Crystal record: SnGaGe2 (Pmm2)

This crystal was built from SnSiGe2 (Pmm2; itself made from Sn by substitution) by replacing Si by Ga.

Method
We optimised the atoms and lattice with plane-wave PBEsol in GPAW, keeping the symmetry.

Computing times, on virtual CPUs of a shared server
Method | k-points | One run
PBEsol (GPAW) | 7×7×13 | 97 s on 2 CPUs
One run is the wall time to compute the 4-atom cell from scratch, at fixed geometry with those k-points, plus any analysis of its bands, orbitals and charges, which differs between methods.

A machine-learned potential finds that this structure, once disturbed, distorts and gains at least 17 meV per atom. The density of states is a broadened average over interpolated bands, and can be 20% or more from the value at the Fermi level itself. In a related crystal, the density of states at E_F still moved on a denser k-mesh. The Fermi velocity is from interpolated bands, which at times puts it 10 to 20% too low. A review of the runs doubts the density of states from PBEsol (GPAW), as the k-mesh, or the interpolation on it, may be too coarse.

Structure
The crystal is orthorhombic (Pmm2). Its primitive cell in JSON:
{"lattice_angstrom": [[4.8803, 0.0, 0.0], [0.0, 5.5102, 0.0], [0.0, 0.0, 3.0331]], "species": ["Ga", "Ge", "Ge", "Sn"], "fractional": [[0.5, 0.0, 0.3804], [0.0, 0.5, 0.8453], [0.5, 0.5, 0.3867], [0.0, 0.0, 0.8876]]}

Properties
Formation energy (eV/atom): PBEsol gives 0.121
Volume per atom (Å³): PBEsol gives 20.39
Density of states at E_F (states/eV per atom): PBEsol gives 0.39
Mean Fermi velocity (10⁵ m/s): PBEsol gives 10.7

It has no band gap in PBEsol. The machine-learned potential PET-OMat-S has no result, as it relaxes the crystal to another structure.

Stability
In PBEsol it is unstable against its elements.